Relaxed structures: Sc3GeN

In Sc3GeN, one Sc atom in 18 (14-fold site) was replaced by Hf or Bi. All runs used one cell of 30 atoms, in which the atoms and the lattice relaxed.

Sc3GeN (Cmcm), relaxed in r2SCAN:
{"group": "Cmcm", "cell": {"a": 3.368, "b": 11.454, "c": 8.673}, "sites": [["Ge", "4c", 0, 0.2538, 0.75], ["N", "4a", 0, 0, 0], ["Sc", "4c", 0, 0.0463, 0.25], ["Sc", "8f", 0, 0.3759, 0.0467]]}

Sc3GeN (Cmcm), relaxed in PBEsol:
{"group": "Cmcm", "cell": {"a": 3.323, "b": 11.307, "c": 8.648}, "sites": [["Ge", "4c", 0, 0.2532, 0.75], ["N", "4a", 0, 0, 0], ["Sc", "4c", 0, 0.0456, 0.25], ["Sc", "8f", 0, 0.3747, 0.0441]]}

Sc3GeN (Cmcm), relaxed in HSE06:
{"group": "Cmcm", "cell": {"a": 3.361, "b": 11.477, "c": 8.657}, "sites": [["Ge", "4c", 0, 0.2542, 0.75], ["N", "4a", 0, 0, 0], ["Sc", "4c", 0, 0.0451, 0.25], ["Sc", "8f", 0, 0.3763, 0.0468]]}

Sc3GeN (Cmcm), relaxed in HSEsol:
{"group": "Cmcm", "cell": {"a": 3.333, "b": 11.36, "c": 8.604}, "sites": [["Ge", "4c", 0, 0.2537, 0.75], ["N", "4a", 0, 0, 0], ["Sc", "4c", 0, 0.0451, 0.25], ["Sc", "8f", 0, 0.3759, 0.046]]}

Hf substituting for Sc (14-fold site) in Sc3GeN (Cmcm), 1 in 18, relaxed in r2SCAN:
{"group": "Amm2", "cell": {"a": 8.665, "b": 10.103, "c": 11.428}, "sites": [["Ge", "2a", 0, 0, 0.0801], ["Ge", "2b", 0.5, 0, 0.5869], ["Ge", "4d", 0, 0.1653, 0.5781], ["Ge", "4e", 0.5, 0.1644, 0.0872], ["Hf", "2a", 0, 0, 0.3808], ["N", "4c", 0.2485, 0, 0.3338], ["N", "8f", 0.2502, 0.1658, 0.8329], ["Sc", "2b", 0.5, 0, 0.2881], ["Sc", "4c", 0.2037, 0, 0.7083], ["Sc", "4c", 0.2957, 0, 0.9574], ["Sc", "4d", 0, 0.1693, 0.8797], ["Sc", "4e", 0.5, 0.1677, 0.786], ["Sc", "8f", 0.2031, 0.1671, 0.2096], ["Sc", "8f", 0.2975, 0.1679, 0.4582]]}

Hf substituting for Sc (14-fold site) in Sc3GeN (Cmcm), 1 in 18, relaxed in PBEsol:
{"group": "Amm2", "cell": {"a": 8.636, "b": 9.982, "c": 11.291}, "sites": [["Ge", "2a", 0, 0, 0.0813], ["Ge", "2b", 0.5, 0, 0.5864], ["Ge", "4d", 0, 0.1651, 0.5787], ["Ge", "4e", 0.5, 0.1649, 0.0866], ["Hf", "2a", 0, 0, 0.3794], ["N", "4c", 0.2492, 0, 0.3335], ["N", "8f", 0.2502, 0.1658, 0.8331], ["Sc", "2b", 0.5, 0, 0.2883], ["Sc", "4c", 0.2057, 0, 0.7074], ["Sc", "4c", 0.2935, 0, 0.9586], ["Sc", "4d", 0, 0.1696, 0.8791], ["Sc", "4e", 0.5, 0.1674, 0.7869], ["Sc", "8f", 0.2051, 0.1674, 0.2085], ["Sc", "8f", 0.2951, 0.1677, 0.4592]]}

Hf substituting for Sc (14-fold site) in Sc3GeN (Cmcm), 1 in 18, relaxed in HSE06:
{"group": "Amm2", "cell": {"a": 8.659, "b": 10.08, "c": 11.442}, "sites": [["Ge", "2a", 0, 0, 0.0803], ["Ge", "2b", 0.5, 0, 0.5875], ["Ge", "4d", 0, 0.1656, 0.5779], ["Ge", "4e", 0.5, 0.1651, 0.0871], ["Hf", "2a", 0, 0, 0.3796], ["N", "4c", 0.2495, 0, 0.3333], ["N", "8f", 0.2501, 0.1656, 0.8329], ["Sc", "2b", 0.5, 0, 0.2886], ["Sc", "4c", 0.2037, 0, 0.7087], ["Sc", "4c", 0.2955, 0, 0.9575], ["Sc", "4d", 0, 0.1696, 0.8784], ["Sc", "4e", 0.5, 0.168, 0.7881], ["Sc", "8f", 0.204, 0.167, 0.2098], ["Sc", "8f", 0.2972, 0.1673, 0.4578]]}

Hf substituting for Sc (14-fold site) in Sc3GeN (Cmcm), 1 in 18, relaxed in HSEsol:
{"group": "Amm2", "cell": {"a": 8.606, "b": 9.997, "c": 11.33}, "sites": [["Ge", "2a", 0, 0, 0.0808], ["Ge", "2b", 0.5, 0, 0.5869], ["Ge", "4d", 0, 0.1661, 0.5783], ["Ge", "4e", 0.5, 0.1645, 0.0868], ["Hf", "2a", 0, 0, 0.3799], ["N", "4c", 0.2496, 0, 0.3335], ["N", "8f", 0.2502, 0.1656, 0.8328], ["Sc", "2b", 0.5, 0, 0.2893], ["Sc", "4c", 0.2042, 0, 0.708], ["Sc", "4c", 0.2948, 0, 0.9575], ["Sc", "4d", 0, 0.1694, 0.8782], ["Sc", "4e", 0.5, 0.1679, 0.7877], ["Sc", "8f", 0.2045, 0.1668, 0.2096], ["Sc", "8f", 0.2965, 0.1675, 0.4583]]}

Bi substituting for Sc (14-fold site) in Sc3GeN (Cmcm), 1 in 18, relaxed in r2SCAN:
{"group": "Amm2", "cell": {"a": 8.806, "b": 10.005, "c": 11.56}, "sites": [["Bi", "2a", 0, 0, 0.3735], ["Ge", "2a", 0, 0, 0.0731], ["Ge", "2b", 0.5, 0, 0.5914], ["Ge", "4d", 0, 0.1807, 0.5945], ["Ge", "4e", 0.5, 0.1713, 0.0833], ["N", "4c", 0.2711, 0, 0.3303], ["N", "8f", 0.2489, 0.1726, 0.834], ["Sc", "2b", 0.5, 0, 0.2773], ["Sc", "4c", 0.2043, 0, 0.7122], ["Sc", "4c", 0.2933, 0, 0.9579], ["Sc", "4d", 0, 0.1681, 0.8781], ["Sc", "4e", 0.5, 0.1629, 0.7908], ["Sc", "8f", 0.2113, 0.1648, 0.2061], ["Sc", "8f", 0.2993, 0.1635, 0.4575]]}

Bi substituting for Sc (14-fold site) in Sc3GeN (Cmcm), 1 in 18, relaxed in PBEsol:
{"group": "Amm2", "cell": {"a": 8.783, "b": 9.873, "c": 11.411}, "sites": [["Bi", "2a", 0, 0, 0.3721], ["Ge", "2a", 0, 0, 0.0732], ["Ge", "2b", 0.5, 0, 0.5908], ["Ge", "4d", 0, 0.1784, 0.5953], ["Ge", "4e", 0.5, 0.1715, 0.0823], ["N", "4c", 0.2715, 0, 0.3304], ["N", "8f", 0.2497, 0.1718, 0.8339], ["Sc", "2b", 0.5, 0, 0.2775], ["Sc", "4c", 0.2067, 0, 0.7114], ["Sc", "4c", 0.291, 0, 0.9592], ["Sc", "4d", 0, 0.1695, 0.8773], ["Sc", "4e", 0.5, 0.1631, 0.7916], ["Sc", "8f", 0.2133, 0.1654, 0.2052], ["Sc", "8f", 0.2965, 0.1639, 0.4587]]}

Bi substituting for Sc (14-fold site) in Sc3GeN (Cmcm), 1 in 18, relaxed in HSE06:
{"group": "Amm2", "cell": {"a": 8.801, "b": 9.999, "c": 11.562}, "sites": [["Bi", "2a", 0, 0, 0.3816], ["Ge", "2a", 0, 0, 0.0749], ["Ge", "2b", 0.5, 0, 0.5904], ["Ge", "4d", 0, 0.1909, 0.5944], ["Ge", "4e", 0.5, 0.1689, 0.0837], ["N", "4c", 0.2706, 0, 0.3312], ["N", "8f", 0.2488, 0.1725, 0.8329], ["Sc", "2b", 0.5, 0, 0.2819], ["Sc", "4c", 0.2047, 0, 0.7093], ["Sc", "4c", 0.2924, 0, 0.9554], ["Sc", "4d", 0, 0.1652, 0.8734], ["Sc", "4e", 0.5, 0.1626, 0.7914], ["Sc", "8f", 0.2116, 0.1625, 0.208], ["Sc", "8f", 0.299, 0.164, 0.4575]]}

Bi substituting for Sc (14-fold site) in Sc3GeN (Cmcm), 1 in 18, relaxed in HSEsol:
{"group": "Amm2", "cell": {"a": 8.745, "b": 9.907, "c": 11.451}, "sites": [["Bi", "2a", 0, 0, 0.3802], ["Ge", "2a", 0, 0, 0.075], ["Ge", "2b", 0.5, 0, 0.5901], ["Ge", "4d", 0, 0.1892, 0.5948], ["Ge", "4e", 0.5, 0.1691, 0.0833], ["N", "4c", 0.2703, 0, 0.3311], ["N", "8f", 0.2488, 0.1723, 0.833], ["Sc", "2b", 0.5, 0, 0.2814], ["Sc", "4c", 0.205, 0, 0.7095], ["Sc", "4c", 0.2922, 0, 0.9562], ["Sc", "4d", 0, 0.1655, 0.8741], ["Sc", "4e", 0.5, 0.1626, 0.7912], ["Sc", "8f", 0.2121, 0.1629, 0.2073], ["Sc", "8f", 0.2984, 0.1641, 0.458]]}
